Relaxed structures: NiGe

A uniaxial stress strained NiGe along [001]. Positive strain is tensile. The atoms and the rest of the lattice relaxed, so that the only stress is the imposed one.

NiGe (Pnma), relaxed in HSEsol (our DFT code):
{"group": "Pnma", "cell": {"a": 5.31, "b": 3.376, "c": 5.708}, "sites": [["Ge", "4c", 0.1898, 0.25, 0.4136], ["Ni", "4c", 0.006, 0.25, 0.8103]]}

NiGe (Pnma), -2% uniaxial strain along [001], relaxed in r2SCAN (our DFT code):
{"group": "Pnma", "cell": {"a": 5.32, "b": 3.486, "c": 5.69}, "sites": [["Ge", "4c", 0.1893, 0.25, 0.4105], ["Ni", "4c", 0.0061, 0.25, 0.8093]]}

NiGe (Pnma), -2% uniaxial strain along [001], relaxed in PBEsol (our DFT code):
{"group": "Pnma", "cell": {"a": 5.322, "b": 3.486, "c": 5.611}, "sites": [["Ge", "4c", 0.1874, 0.25, 0.4072], ["Ni", "4c", 0.0084, 0.25, 0.8128]]}

NiGe (Pnma), -2% uniaxial strain along [001], relaxed in r2SCAN+rVV10 (our DFT code):
{"group": "Pnma", "cell": {"a": 5.302, "b": 3.477, "c": 5.663}, "sites": [["Ge", "4c", 0.1886, 0.25, 0.41], ["Ni", "4c", 0.0067, 0.25, 0.8101]]}

NiGe (Pnma), -2% uniaxial strain along [001], relaxed in HSEsol (our DFT code):
{"group": "Pnma", "cell": {"a": 5.313, "b": 3.418, "c": 5.593}, "sites": [["Ge", "4c", 0.1887, 0.25, 0.4096], ["Ni", "4c", 0.0072, 0.25, 0.812]]}

NiGe (Pnma), -2% uniaxial strain along [001], relaxed in HSE06 (our DFT code):
{"group": "Pnma", "cell": {"a": 5.367, "b": 3.442, "c": 5.665}, "sites": [["Ge", "4c", 0.1892, 0.25, 0.4105], ["Ni", "4c", 0.0064, 0.25, 0.8111]]}

NiGe (Pnma), -2% uniaxial strain along [001], relaxed in LDA (CP2K):
{"group": "Pnma", "cell": {"a": 5.236, "b": 3.452, "c": 5.567}, "sites": [["Ge", "4c", 0.1885, 0.25, 0.4075], ["Ni", "4c", 0.0075, 0.25, 0.8126]]}

NiGe (Pnma), -1% uniaxial strain along [001], relaxed in r2SCAN+rVV10 (our DFT code):
{"group": "Pnma", "cell": {"a": 5.285, "b": 3.466, "c": 5.72}, "sites": [["Ge", "4c", 0.1892, 0.25, 0.4115], ["Ni", "4c", 0.0062, 0.25, 0.8089]]}

NiGe (Pnma), -1% uniaxial strain along [001], relaxed in HSEsol (our DFT code):
{"group": "Pnma", "cell": {"a": 5.313, "b": 3.396, "c": 5.65}, "sites": [["Ge", "4c", 0.1892, 0.25, 0.4117], ["Ni", "4c", 0.0066, 0.25, 0.8112]]}

NiGe (Pnma), -1% uniaxial strain along [001], relaxed in HSE06 (our DFT code):
{"group": "Pnma", "cell": {"a": 5.364, "b": 3.422, "c": 5.723}, "sites": [["Ge", "4c", 0.1897, 0.25, 0.4124], ["Ni", "4c", 0.0058, 0.25, 0.8102]]}

NiGe (Pnma), +1% uniaxial strain along [001], relaxed in r2SCAN (our DFT code):
{"group": "Pnma", "cell": {"a": 5.279, "b": 3.448, "c": 5.864}, "sites": [["Ge", "4c", 0.1915, 0.25, 0.415], ["Ni", "4c", 0.0046, 0.25, 0.8058]]}

NiGe (Pnma), +1% uniaxial strain along [001], relaxed in PBEsol (our DFT code):
{"group": "Pnma", "cell": {"a": 5.293, "b": 3.438, "c": 5.783}, "sites": [["Ge", "4c", 0.1894, 0.25, 0.4123], ["Ni", "4c", 0.0065, 0.25, 0.8098]]}

NiGe (Pnma), +1% uniaxial strain along [001], relaxed in r2SCAN+rVV10 (our DFT code):
{"group": "Pnma", "cell": {"a": 5.265, "b": 3.436, "c": 5.836}, "sites": [["Ge", "4c", 0.1907, 0.25, 0.4147], ["Ni", "4c", 0.0052, 0.25, 0.8067]]}

NiGe (Pnma), +1% uniaxial strain along [001], relaxed in HSEsol (our DFT code):
{"group": "Pnma", "cell": {"a": 5.312, "b": 3.353, "c": 5.764}, "sites": [["Ge", "4c", 0.1903, 0.25, 0.4156], ["Ni", "4c", 0.0054, 0.25, 0.8093]]}

NiGe (Pnma), +1% uniaxial strain along [001], relaxed in HSE06 (our DFT code):
{"group": "Pnma", "cell": {"a": 5.364, "b": 3.379, "c": 5.839}, "sites": [["Ge", "4c", 0.1908, 0.25, 0.4164], ["Ni", "4c", 0.0046, 0.25, 0.8085]]}

NiGe (Pnma), +1% uniaxial strain along [001], relaxed in LDA (CP2K):
{"group": "Pnma", "cell": {"a": 5.188, "b": 3.417, "c": 5.737}, "sites": [["Ge", "4c", 0.1906, 0.25, 0.4118], ["Ni", "4c", 0.0058, 0.25, 0.8094]]}

NiGe (Pnma), +2% uniaxial strain along [001], relaxed in r2SCAN (our DFT code):
{"group": "Pnma", "cell": {"a": 5.269, "b": 3.433, "c": 5.923}, "sites": [["Ge", "4c", 0.1923, 0.25, 0.4165], ["Ni", "4c", 0.0041, 0.25, 0.8045]]}

NiGe (Pnma), +2% uniaxial strain along [001], relaxed in PBEsol (our DFT code):
{"group": "Pnma", "cell": {"a": 5.284, "b": 3.421, "c": 5.84}, "sites": [["Ge", "4c", 0.1901, 0.25, 0.414], ["Ni", "4c", 0.0059, 0.25, 0.8088]]}

NiGe (Pnma), +2% uniaxial strain along [001], relaxed in LDA (VASP):
{"group": "Pnma", "cell": {"a": 5.231, "b": 3.396, "c": 5.794}, "sites": [["Ge", "4c", 0.1913, 0.25, 0.4138], ["Ni", "4c", 0.0061, 0.25, 0.8077]]}

NiGe (Pnma), +2% uniaxial strain along [001], relaxed in OFR2 (VASP):
{"group": "Pnma", "cell": {"a": 5.252, "b": 3.432, "c": 5.887}, "sites": [["Ge", "4c", 0.1926, 0.25, 0.4155], ["Ni", "4c", 0.0047, 0.25, 0.8046]]}

NiGe (Pnma), +2% uniaxial strain along [001], relaxed in r2SCAN+rVV10 (our DFT code):
{"group": "Pnma", "cell": {"a": 5.258, "b": 3.419, "c": 5.894}, "sites": [["Ge", "4c", 0.1914, 0.25, 0.4163], ["Ni", "4c", 0.0046, 0.25, 0.8056]]}

NiGe (Pnma), +2% uniaxial strain along [001], relaxed in HSEsol (our DFT code):
{"group": "Pnma", "cell": {"a": 5.307, "b": 3.337, "c": 5.821}, "sites": [["Ge", "4c", 0.1909, 0.25, 0.4173], ["Ni", "4c", 0.0048, 0.25, 0.8084]]}

NiGe (Pnma), +2% uniaxial strain along [001], relaxed in HSE06 (our DFT code):
{"group": "Pnma", "cell": {"a": 5.361, "b": 3.362, "c": 5.896}, "sites": [["Ge", "4c", 0.1913, 0.25, 0.418], ["Ni", "4c", 0.0041, 0.25, 0.8076]]}

NiGe (Pnma), +2% uniaxial strain along [001], other dimensions held, relaxed in r2SCAN (our DFT code):
{"group": "Pnma", "cell": {"a": 5.288, "b": 3.463, "c": 5.923}, "sites": [["Ge", "4c", 0.193, 0.25, 0.4155], ["Ni", "4c", 0.0038, 0.25, 0.804]]}

NiGe (Pnma), +2% uniaxial strain along [001], other dimensions held, relaxed in PBEsol (our DFT code):
{"group": "Pnma", "cell": {"a": 5.298, "b": 3.456, "c": 5.84}, "sites": [["Ge", "4c", 0.1906, 0.25, 0.4128], ["Ni", "4c", 0.0057, 0.25, 0.8083]]}

NiGe (Pnma), +2% uniaxial strain along [001], other dimensions held, relaxed in r2SCAN+rVV10 (our DFT code):
{"group": "Pnma", "cell": {"a": 5.274, "b": 3.452, "c": 5.894}, "sites": [["Ge", "4c", 0.1921, 0.25, 0.4153], ["Ni", "4c", 0.0044, 0.25, 0.805]]}

NiGe (Pnma), +2% uniaxial strain along [001], other dimensions held, relaxed in HSEsol (our DFT code):
{"group": "Pnma", "cell": {"a": 5.31, "b": 3.376, "c": 5.821}, "sites": [["Ge", "4c", 0.1915, 0.25, 0.4157], ["Ni", "4c", 0.0046, 0.25, 0.808]]}

NiGe (Pnma), +2% uniaxial strain along [001], other dimensions held, relaxed in HSE06 (our DFT code):
{"group": "Pnma", "cell": {"a": 5.366, "b": 3.399, "c": 5.896}, "sites": [["Ge", "4c", 0.1919, 0.25, 0.4167], ["Ni", "4c", 0.0039, 0.25, 0.8071]]}

NiGe (Pnma), +2% uniaxial strain along [001], other dimensions held, relaxed in LDA (CP2K):
{"group": "Pnma", "cell": {"a": 5.199, "b": 3.432, "c": 5.794}, "sites": [["Ge", "4c", 0.1921, 0.25, 0.4123], ["Ni", "4c", 0.0049, 0.25, 0.8079]]}
